Computed properties of Mn4AgAl5 (P4/mmm)

This crystal was derived from Mn4CuAl5 (P4/mmm) by replacing Cu by Ag.

The geometry is from PBEsol (VASP, 500 eV cutoff) under symmetry constraints. Single-point runs followed with TASK (VASP). Values from the machine-learned potential PET-OMat-S follow a separate relaxation.

Computing times, on virtual CPUs of a shared AMD EPYC server
Method | k-points | One run
PBEsol (VASP) | 12×12×2 | not given
TASK (VASP) | 12×12×2 | not given
PET-OMat-S | n/a | under 1 s on 1 CPU
PBEsol+DMFT (w2dynamics) | 12×12×2 | 16 min on 8 CPUs
One run is the wall time to compute the 10-atom cell from scratch, at fixed geometry with those k-points, plus any analysis of its bands, orbitals and charges, which differs between methods. DMFT's k-points and times are for primitive cells, which can have fewer atoms, and one run covers its bands and all the iterations of its loop.

The formation energy's elemental references include antiferromagnetic fcc Mn. The anisotropy is the energy with the spins across an axis, as a mean over such directions, less that with them along it. Here that axis is the crystal's main axis of symmetry. It is the spin-orbit part alone, with no dipolar or shape energy, for a perfectly ordered crystal at 0 K, from the magnetic force theorem on a finer k-mesh than the one listed (in the first method, 23×23×4). In tests on 17 metals, PBEsol gave the measured sign for 16, but came within a factor of two for only 10. TASK is a meta-GGA for band gaps, whose exchange depends strongly on the kinetic energy density, with LDA correlation. The spins were started parallel, and another order may lie lower.

The crystal is tetragonal (P4/mmm). Its primitive cell in fractional coordinates:
a, b, c = 2.754, 2.754, 17.588 Å; α, β, γ = 90°, 90°, 90°
Al 0.5 0.5 0.5
Al 0.5 0.5 0.1193
Al 0.5 0.5 0.8807
Al 0.5 0.5 0.3088
Al 0.5 0.5 0.6912
Mn 0 0 0.2127
Mn 0 0 0.7873
Mn 0 0 0.404
Mn 0 0 0.596
Ag 0 0 0

At 0 K, PET-OMat-S finds no imaginary vibration in a supercell of 40 atoms.

Property | Method and value
Formation energy (eV/atom) | PBEsol gives −0.221, PET-OMat-S gives −0.256
Spin moment per atom (μB) | PBEsol gives 0.87, TASK gives 1.26
Volume per atom (Å³) | PBEsol gives 13.34, PET-OMat-S gives 13.91
Magnetocrystalline anisotropy (positive for an easy axis), in meV/atom | PBEsol gives 0.117

It has no band gap in PBEsol, and the states at the Fermi level are mainly Mn d. Dynamical mean-field theory (PBEsol+DMFT in w2dynamics; U = 6 eV and J = 0.76 eV on Mn d) describes the paramagnet at 600 K. Such results depend on U and J. The paramagnet is a bad metal, in which d electrons of Mn scatter too strongly to form quasiparticles, so it has no mass enhancement. It has unscreened d moments of up to 2.3 μB.